Tetragonal MgCuO2 from first principles

This crystal was derived from MgSnO2 (P4mm; itself made from SnO by substitution) by replacing Sn by Cu.

Method
We optimised the atoms and lattice with plane-wave rev-vdW-DF2 in VASP, keeping the symmetry.

Computing times, on virtual CPUs of a shared server
Method | k-points | One run
rev-vdW-DF2 (VASP) | 9×9×3 | 3.3 min on 2 CPUs
One run is the wall time to compute the 12-atom cell from scratch, at fixed geometry with those k-points, plus any analysis of its bands, orbitals and charges, which differs between methods.

An atom moved by 1.1 Å as the cell relaxed, so its bonds may not be those that it was built with. A machine-learned potential finds that this structure, once disturbed, distorts and gains at least 133 meV per atom. The density of states is a broadened average over interpolated bands, and can be 20% or more from the value at the Fermi level itself. The orbitals' densities at the program's own Fermi level add up to more than the rev-vdW-DF2 density of states. Two such values in three are over 10% too low, and some by half.

Structure
The crystal is tetragonal, P4mm (No. 99), with a = 3.903 Å, c = 10.325 Å. Its sites are O 2c (0, 1/2, 0.0031), 2c (0, 1/2, 0.3314), 2c (0, 1/2, 0.6648); Mg 1a (0, 0, 0.0133), 1b (1/2, 1/2, 0.3091), 1b (1/2, 1/2, 0.6890); Cu 1a (0, 0, 0.3562), 1a (0, 0, 0.6402), 1b (1/2, 1/2, 0.9937).

Properties
Method | Formation energy (eV/atom) | Volume per atom (Å³) | Density of states within 0.4 eV of E_F (states/eV per atom)
rev-vdW-DF2 | −1.559 | 13.11 | 0.22

It has no band gap in rev-vdW-DF2, and the states at the Fermi level are mainly Cu d and O p.